Relaxed structures: SrCaTi2O6

In SrCaTi2O6, every Sr atom was replaced by Ba or Pb. Each began in the structure of SrCaTi2O6, and the atoms and the lattice relaxed within its symmetry.

BaCaTi2O6 (P4/mmm), held on the lattice of SrCaTi2O6, relaxed in PBEsol (Quantum ESPRESSO):
{"group": "P4/mmm", "cell": {"a": 3.868, "c": 7.733}, "sites": [["Ba", "1b", 0, 0, 0.5], ["Ca", "1a", 0, 0, 0], ["O", "1c", 0.5, 0.5, 0], ["O", "1d", 0.5, 0.5, 0.5], ["O", "4i", 0, 0.5, 0.236], ["Ti", "2h", 0.5, 0.5, 0.2425]]}
